Relaxed structures: InAlCl6

A uniaxial stress strained InAlCl6 along [100]. Positive strain is tensile. Indices refer to the conventional cell of the ordered crystal (C2). The atoms and the rest of the lattice relaxed, so that the only stress is the imposed one.

InAlCl6 (C2), relaxed in rev-vdW-DF2 (VASP):
{"group": "C2", "cell": {"a": 6.212, "b": 10.755, "c": 6.174, "beta": 109.3}, "sites": [["Al", "2a", 0, 0.6668, 0], ["Cl", "4c", 0.2237, 0.8215, 0.2396], ["Cl", "4c", 0.2294, 0.6639, 0.7666], ["Cl", "4c", 0.2354, 0.5157, 0.2375], ["In", "2a", 0, 0.9995, 0]]}

InAlCl6 (C2), relaxed in r2SCAN+D3(BJ) (VASP):
{"group": "C2", "cell": {"a": 6.191, "b": 10.716, "c": 6.185, "beta": 109.15}, "sites": [["Al", "2a", 0, 0.6669, 0], ["Cl", "4c", 0.221, 0.8217, 0.2368], ["Cl", "4c", 0.2296, 0.6628, 0.7686], ["Cl", "4c", 0.2356, 0.5165, 0.2349], ["In", "2a", 0, 0.9997, 0]]}

InAlCl6 (C2), relaxed in PBEsol+D3(BJ) (GPAW):
{"group": "C2", "cell": {"a": 6.118, "b": 10.59, "c": 6.033, "beta": 109.43}, "sites": [["Al", "2a", 0, 0.6668, 0], ["Cl", "4c", 0.2267, 0.822, 0.244], ["Cl", "4c", 0.2302, 0.6647, 0.7626], ["Cl", "4c", 0.2365, 0.5144, 0.2415], ["In", "2a", 0, 0.9995, 0]]}

InAlCl6 (C2), relaxed in r2SCAN+rVV10 (VASP):
{"group": "C2", "cell": {"a": 6.185, "b": 10.709, "c": 6.167, "beta": 109.21}, "sites": [["Al", "2a", 0, 0.6669, 0], ["Cl", "4c", 0.2222, 0.8217, 0.2377], ["Cl", "4c", 0.2297, 0.6632, 0.7677], ["Cl", "4c", 0.2358, 0.5161, 0.236], ["In", "2a", 0, 0.9996, 0]]}

InAlCl6 (C2), +0.5% uniaxial strain along [100], relaxed in HSE06+D3 (VASP):
{"group": "C2", "cell": {"a": 6.256, "b": 10.755, "c": 6.393, "beta": 108.86}, "sites": [["Al", "2a", 0, 0.6666, 0], ["Cl", "4c", 0.214, 0.8218, 0.228], ["Cl", "4c", 0.2287, 0.6606, 0.776], ["Cl", "4c", 0.236, 0.5183, 0.2259], ["In", "2a", 0, 0.0004, 0]]}

InAlCl6 (C2), +0.5% uniaxial strain along [100], relaxed in rev-vdW-DF2 (VASP):
{"group": "C2", "cell": {"a": 6.243, "b": 10.734, "c": 6.177, "beta": 109.48}, "sites": [["Al", "2a", 0, 0.6665, 0], ["Cl", "4c", 0.223, 0.8215, 0.2399], ["Cl", "4c", 0.2283, 0.6639, 0.7666], ["Cl", "4c", 0.236, 0.5155, 0.2372], ["In", "2a", 0, 0.0001, 0]]}

InAlCl6 (C2), +0.5% uniaxial strain along [100], relaxed in r2SCAN+D3(BJ) (VASP):
{"group": "C2", "cell": {"a": 6.222, "b": 10.696, "c": 6.188, "beta": 109.31}, "sites": [["Al", "2a", 0, 0.6666, 0], ["Cl", "4c", 0.2203, 0.8218, 0.237], ["Cl", "4c", 0.2286, 0.6628, 0.7686], ["Cl", "4c", 0.2362, 0.5163, 0.2345], ["In", "2a", 0, 0.0002, 0]]}

InAlCl6 (C2), +1% uniaxial strain along [100], relaxed in HSE06+D3 (VASP):
{"group": "C2", "cell": {"a": 6.288, "b": 10.734, "c": 6.397, "beta": 109.05}, "sites": [["Al", "2a", 0, 0.6663, 0], ["Cl", "4c", 0.2133, 0.8219, 0.2283], ["Cl", "4c", 0.2277, 0.6606, 0.776], ["Cl", "4c", 0.2366, 0.5181, 0.2256], ["In", "2a", 0, 0.0009, 0]]}

InAlCl6 (C2), +1% uniaxial strain along [100], relaxed in rev-vdW-DF2 (VASP):
{"group": "C2", "cell": {"a": 6.275, "b": 10.714, "c": 6.18, "beta": 109.66}, "sites": [["Al", "2a", 0, 0.6662, 0], ["Cl", "4c", 0.2222, 0.8216, 0.2401], ["Cl", "4c", 0.2273, 0.6639, 0.7666], ["Cl", "4c", 0.2366, 0.5153, 0.2368], ["In", "2a", 0, 0.0006, 0]]}

InAlCl6 (C2), +1% uniaxial strain along [100], relaxed in r2SCAN+D3(BJ) (VASP):
{"group": "C2", "cell": {"a": 6.253, "b": 10.676, "c": 6.191, "beta": 109.48}, "sites": [["Al", "2a", 0, 0.6663, 0], ["Cl", "4c", 0.2195, 0.8219, 0.2373], ["Cl", "4c", 0.2275, 0.6628, 0.7686], ["Cl", "4c", 0.2367, 0.5161, 0.2341], ["In", "2a", 0, 0.0007, 0]]}

InAlCl6 (C2), +1.5% uniaxial strain along [100], relaxed in HSE06+D3 (VASP):
{"group": "C2", "cell": {"a": 6.319, "b": 10.713, "c": 6.4, "beta": 109.23}, "sites": [["Al", "2a", 0, 0.666, 0], ["Cl", "4c", 0.2126, 0.822, 0.2286], ["Cl", "4c", 0.2267, 0.6606, 0.7761], ["Cl", "4c", 0.2371, 0.5179, 0.2252], ["In", "2a", 0, 0.0015, 0]]}

InAlCl6 (C2), +1.5% uniaxial strain along [100], relaxed in rev-vdW-DF2 (VASP):
{"group": "C2", "cell": {"a": 6.306, "b": 10.694, "c": 6.183, "beta": 109.83}, "sites": [["Al", "2a", 0, 0.6659, 0], ["Cl", "4c", 0.2215, 0.8217, 0.2404], ["Cl", "4c", 0.2262, 0.6639, 0.7666], ["Cl", "4c", 0.2372, 0.5151, 0.2364], ["In", "2a", 0, 0.0012, 0]]}

InAlCl6 (C2), +1.5% uniaxial strain along [100], relaxed in r2SCAN+D3(BJ) (VASP):
{"group": "C2", "cell": {"a": 6.284, "b": 10.657, "c": 6.193, "beta": 109.64}, "sites": [["Al", "2a", 0, 0.666, 0], ["Cl", "4c", 0.2187, 0.8219, 0.2376], ["Cl", "4c", 0.2266, 0.6628, 0.7686], ["Cl", "4c", 0.2373, 0.5159, 0.2338], ["In", "2a", 0, 0.0012, 0]]}

InAlCl6 (C2), +1.5% uniaxial strain along [100], relaxed in PBEsol+D3(BJ) (GPAW):
{"group": "C2", "cell": {"a": 6.21, "b": 10.533, "c": 6.04, "beta": 109.9}, "sites": [["Al", "2a", 0, 0.6659, 0], ["Cl", "4c", 0.2243, 0.8223, 0.2448], ["Cl", "4c", 0.2269, 0.6647, 0.7626], ["Cl", "4c", 0.2383, 0.5139, 0.2404], ["In", "2a", 0, 0.0011, 0]]}

InAlCl6 (C2), +1.5% uniaxial strain along [100], relaxed in r2SCAN+rVV10 (VASP):
{"group": "C2", "cell": {"a": 6.278, "b": 10.65, "c": 6.174, "beta": 109.67}, "sites": [["Al", "2a", 0, 0.6659, 0], ["Cl", "4c", 0.2198, 0.822, 0.2384], ["Cl", "4c", 0.2267, 0.6632, 0.7676], ["Cl", "4c", 0.2373, 0.5155, 0.2349], ["In", "2a", 0, 0.0013, 0]]}

InAlCl6 (C2), +1.5% uniaxial strain along [100], other dimensions held, relaxed in HSE06+D3 (VASP):
{"group": "C2", "cell": {"a": 6.319, "b": 10.776, "c": 6.398, "beta": 108.94}, "sites": [["Al", "2a", 0, 0.6663, 0], ["Cl", "4c", 0.2108, 0.822, 0.2278], ["Cl", "4c", 0.2279, 0.6599, 0.7766], ["Cl", "4c", 0.2364, 0.5188, 0.225], ["In", "2a", 0, 0.001, 0]]}

InAlCl6 (C2), +1.5% uniaxial strain along [100], other dimensions held, relaxed in rev-vdW-DF2 (VASP):
{"group": "C2", "cell": {"a": 6.306, "b": 10.755, "c": 6.184, "beta": 109.57}, "sites": [["Al", "2a", 0, 0.6661, 0], ["Cl", "4c", 0.2198, 0.8216, 0.2396], ["Cl", "4c", 0.2273, 0.6633, 0.7671], ["Cl", "4c", 0.2365, 0.516, 0.2361], ["In", "2a", 0, 0.0007, 0]]}

InAlCl6 (C2), +1.5% uniaxial strain along [100], other dimensions held, relaxed in r2SCAN+D3(BJ) (VASP):
{"group": "C2", "cell": {"a": 6.284, "b": 10.716, "c": 6.196, "beta": 109.42}, "sites": [["Al", "2a", 0, 0.6662, 0], ["Cl", "4c", 0.2172, 0.8219, 0.2368], ["Cl", "4c", 0.2275, 0.6622, 0.7691], ["Cl", "4c", 0.2367, 0.5167, 0.2335], ["In", "2a", 0, 0.0008, 0]]}
